Relaxed structures: Cu2HgSnTe4

In Cu2HgSnTe4, one Te atom in 16 was replaced by Si or Ge. All runs used one cell of 32 atoms, in which the atoms and the lattice relaxed.

Si substituting for Te in Cu2HgSnTe4 (I-42m), 1 in 16, relaxed in r2SCAN (our DFT code) (doubtful: the k-mesh, or the interpolation on it, may be too coarse):
32
Lattice="6.1753 6.1753 0 -6.2106 6.2106 -0.0062 -0.0116 6.1869 12.3773" pbc="T T T"
Sn 3.073 3.102 0.037
Hg -0.007 6.183 0.001
Hg -0.029 12.38 0.028
Te -1.564 4.619 1.791
Te -4.641 7.74 1.833
Te 1.556 7.74 1.791
Te -1.565 10.816 1.833
Cu -0.045 3.043 3.153
Cu -3.181 6.094 3.179
Cu 3.133 6.22 3.153
Cu 0.081 9.356 3.179
Si 1.495 10.856 4.2
Te 1.52 4.655 4.449
Te -1.554 7.73 4.463
Te 4.63 7.72 4.573
Hg 2.77 9.581 5.924
Sn 0.146 12.205 6.01
Sn -0.011 6.186 6.23
Hg -3.135 9.31 6.251
Te 1.568 7.762 7.906
Te 4.588 10.782 7.906
Te -1.512 10.891 7.913
Te 1.46 13.862 7.913
Cu -0.025 9.268 9.247
Cu 3.083 12.376 9.247
Cu -3.112 12.404 9.255
Cu -0.053 15.463 9.255
Te -1.565 7.74 10.629
Te -4.662 10.837 10.597
Te 1.541 10.809 10.601
Te -1.604 13.954 10.641
Sn -3.119 9.294 12.371

Si substituting for Te in Cu2HgSnTe4 (I-42m), 1 in 16, relaxed in PBEsol (our DFT code) (doubtful: the k-mesh, or the interpolation on it, may be too coarse):
32
Lattice="6.12 6.12 0 -6.1502 6.1502 -0.0021 -0.0132 6.1332 12.2711" pbc="T T T"
Sn 3.039 3.081 0.047
Hg -0.008 6.128 0.003
Hg -0.023 12.263 0.03
Te -1.533 4.583 1.795
Te -4.604 7.648 1.845
Te 1.537 7.653 1.795
Te -1.528 10.724 1.845
Cu -0.042 3.011 3.131
Cu 3.109 6.162 3.131
Cu -3.122 6.047 3.156
Cu 0.073 9.242 3.156
Si 1.509 10.73 4.131
Te 1.517 4.603 4.391
Te -1.554 7.674 4.413
Te 4.578 7.662 4.534
Hg 2.757 9.482 5.895
Sn 0.168 12.072 5.945
Sn -0.011 6.131 6.172
Hg -3.105 9.225 6.2
Te 1.557 7.713 7.851
Te 4.527 10.683 7.851
Te -1.505 10.794 7.855
Te 1.446 13.745 7.855
Cu -0.034 9.191 9.171
Cu -3.084 12.298 9.177
Cu 3.049 12.274 9.171
Cu -0.058 15.324 9.177
Te -1.542 7.662 10.527
Te 1.515 10.725 10.493
Te -4.633 10.753 10.484
Te -1.585 13.825 10.542
Sn -3.095 9.215 12.266

Si substituting for Te in Cu2HgSnTe4 (I-42m), 1 in 16, relaxed in N12 (VASP) (doubtful: the k-mesh, or the interpolation on it, may be too coarse):
32
Lattice="6.1708 6.1708 0 -6.1929 6.1929 0.0021 -0.0132 6.184 12.2752" pbc="T T T"
Hg -0.001 6.172 0.001
Sn -3.114 9.285 0.048
Hg -0.018 12.36 0.041
Te -1.558 4.605 1.777
Te -4.621 7.72 1.834
Te 1.566 7.729 1.777
Te -1.549 10.791 1.834
Cu -0.038 3.039 3.131
Cu 3.132 6.209 3.131
Cu -3.158 6.075 3.157
Cu 0.096 9.329 3.157
Si 1.49 10.852 4.179
Te 1.516 4.655 4.408
Te -1.544 7.714 4.418
Te 4.632 7.709 4.524
Hg 2.785 9.557 5.886
Sn 0.154 12.188 5.968
Sn -0.01 6.18 6.174
Hg -3.116 9.287 6.2
Te 1.552 7.758 7.841
Te 4.584 10.789 7.841
Te -1.503 10.882 7.852
Te 1.46 13.844 7.852
Cu -0.029 9.262 9.181
Cu -3.104 12.389 9.184
Cu 3.079 12.37 9.181
Cu -0.047 15.446 9.184
Te -1.567 7.738 10.546
Te -4.652 10.822 10.514
Te 1.551 10.791 10.519
Te -1.599 13.94 10.552
Sn -3.114 9.285 12.274

Si substituting for Te in Cu2HgSnTe4 (I-42m), 1 in 16, relaxed in HSE06 (our DFT code):
32
Lattice="6.2118 6.2118 0 -6.2381 6.2381 -0.0038 -0.0095 6.2213 12.3258" pbc="T T T"
Sn -3.122 3.122 -0.002
Sn -3.139 9.351 0.038
Hg -0.02 12.443 0.023
Te -1.577 4.64 1.75
Te -4.655 7.779 1.793
Te 1.571 7.789 1.75
Te -1.567 10.867 1.793
Cu -0.036 3.066 3.14
Cu 3.146 6.248 3.14
Cu -3.181 6.135 3.157
Cu 0.077 9.393 3.157
Si 1.508 10.916 4.216
Te 1.523 4.688 4.458
Te -1.554 7.766 4.469
Te 4.669 7.755 4.556
Hg 2.829 9.594 5.905
Sn 0.145 12.279 5.999
Sn -0.008 6.22 6.206
Hg -3.147 9.359 6.239
Te 1.563 7.803 7.851
Te 4.62 10.86 7.851
Te -1.508 10.951 7.864
Te 1.472 13.932 7.864
Cu -0.023 9.321 9.222
Cu 3.102 12.446 9.222
Cu -3.126 12.468 9.216
Cu -0.044 15.55 9.216
Te -1.577 7.789 10.614
Te -4.672 10.883 10.581
Te 1.563 10.861 10.597
Te -1.613 14.036 10.617
Hg -0.021 12.445 12.322

Ge substituting for Te in Cu2HgSnTe4 (I-42m), 1 in 16, relaxed in r2SCAN (our DFT code) (doubtful: the k-mesh, or the interpolation on it, may be too coarse):
32
Lattice="6.1902 6.1902 0 -6.2196 6.2196 -0.0035 -0.0113 6.2015 12.384" pbc="T T T"
Sn 3.078 3.112 0.034
Hg -0.023 12.403 0.026
Te -1.55 4.616 1.786
Te 1.574 7.74 1.786
Te -4.653 7.763 1.828
Te -1.573 10.843 1.828
Cu -3.112 6.165 3.117
Cu 0.025 9.302 3.117
Cu -0.042 3.043 3.172
Cu 3.147 6.232 3.172
Ge 1.506 10.874 4.13
Te 1.522 4.668 4.455
Te -1.56 7.751 4.493
Te 4.647 7.734 4.585
Hg 2.791 9.59 5.952
Sn 0.157 12.224 6.035
Sn -0.006 6.196 6.245
Hg -3.153 9.343 6.278
Te 1.567 7.778 7.924
Te 4.603 10.813 7.924
Te -1.516 10.918 7.934
Te 1.463 13.896 7.934
Cu -0.027 9.289 9.259
Cu -3.118 12.431 9.275
Cu 3.091 12.408 9.259
Cu -0.051 15.499 9.275
Te -1.569 7.759 10.64
Te 1.546 10.834 10.604
Te -4.669 10.859 10.612
Te -1.606 13.986 10.654
Sn -3.123 9.313 12.379
Hg -0.017 12.397 12.377

Ge substituting for Te in Cu2HgSnTe4 (I-42m), 1 in 16, relaxed in PBEsol (our DFT code) (doubtful: the k-mesh, or the interpolation on it, may be too coarse):
32
Lattice="6.1294 6.1294 0 -6.1575 6.1575 0.0023 -0.0164 6.1458 12.2953" pbc="T T T"
Sn 3.038 3.091 0.036
Hg -0.021 12.279 0.038
Te -1.518 4.577 1.791
Te 1.552 7.647 1.791
Te -4.611 7.67 1.844
Te -1.541 10.741 1.844
Cu -3.058 6.11 3.101
Cu 0.019 9.187 3.101
Cu -0.041 3.008 3.15
Cu 3.121 6.17 3.15
Ge 1.518 10.741 4.071
Te 1.514 4.615 4.401
Te -1.561 7.691 4.456
Te 4.589 7.669 4.556
Hg 2.774 9.484 5.936
Sn 0.176 12.083 5.985
Sn -0.007 6.137 6.198
Hg -3.125 9.255 6.233
Te 1.551 7.725 7.882
Te 4.534 10.708 7.882
Te -1.516 10.818 7.888
Te 1.441 13.775 7.888
Cu -0.045 9.207 9.194
Cu -3.095 12.321 9.214
Cu 3.051 12.304 9.194
Cu -0.062 15.353 9.214
Te 1.513 10.746 10.503
Te -4.644 10.773 10.518
Te -1.548 7.678 10.556
Te -1.59 13.849 10.572
Sn -3.102 9.231 12.29
Hg -0.02 12.279 12.289

Ge substituting for Te in Cu2HgSnTe4 (I-42m), 1 in 16, relaxed in N12 (VASP) (doubtful: the k-mesh, or the interpolation on it, may be too coarse):
32
Lattice="6.1976 6.1976 0 -6.2104 6.2104 0.0017 -0.0081 6.2057 12.2925" pbc="T T T"
Sn -3.121 9.319 0.044
Hg -0.007 12.402 0.031
Te -1.541 4.6 1.772
Te 1.598 7.739 1.772
Te -4.646 7.76 1.824
Te -1.562 10.843 1.824
Cu -3.064 6.184 3.062
Cu 0.014 9.262 3.062
Cu -0.038 3.042 3.167
Cu 3.156 6.235 3.167
Ge 1.516 10.88 4.057
Te 1.518 4.68 4.42
Te -1.553 7.75 4.47
Te 4.663 7.732 4.552
Hg 2.803 9.592 5.923
Sn 0.177 12.219 6.005
Sn -0.001 6.198 6.203
Hg -3.149 9.346 6.245
Te 1.56 7.783 7.87
Te 4.612 10.835 7.87
Te -1.499 10.923 7.883
Te 1.472 13.895 7.883
Cu -0.022 9.295 9.205
Cu -3.108 12.431 9.212
Cu 3.1 12.417 9.205
Cu -0.036 15.503 9.212
Te 1.564 10.831 10.533
Te -4.659 10.856 10.533
Te -1.569 7.766 10.563
Te -1.597 13.993 10.571
Sn -3.118 9.315 12.285
Hg -0.009 12.405 12.282

Ge substituting for Te in Cu2HgSnTe4 (I-42m), 1 in 16, relaxed in HSE06 (our DFT code):
32
Lattice="6.218 6.218 0 -6.2508 6.2508 0.0018 -0.0181 6.2361 12.356" pbc="T T T"
Sn 3.096 3.122 0.036
Hg -0.026 12.462 0.026
Te -1.564 4.633 1.75
Te -4.673 7.806 1.796
Te 1.585 7.782 1.75
Te -1.588 10.891 1.796
Cu -3.11 6.211 3.09
Cu 0.007 9.328 3.09
Cu -0.035 3.066 3.166
Cu 3.152 6.253 3.166
Ge 1.512 10.924 4.16
Te 1.518 4.7 4.478
Te -1.57 7.788 4.514
Te 4.674 7.762 4.581
Hg 2.845 9.591 5.95
Sn 0.139 12.297 6.039
Sn -0.011 6.229 6.233
Hg -3.175 9.393 6.281
Te 1.549 7.816 7.885
Te 4.62 10.887 7.885
Te -1.526 10.98 7.902
Te 1.456 13.962 7.902
Cu -0.038 9.341 9.249
Cu 3.094 12.474 9.249
Cu -3.147 12.496 9.254
Cu -0.06 15.583 9.254
Te -1.591 7.809 10.647
Te -4.689 10.907 10.623
Te 1.553 10.883 10.62
Te -1.633 14.069 10.655
Hg -0.034 12.47 12.34
Sn -3.145 9.363 12.356
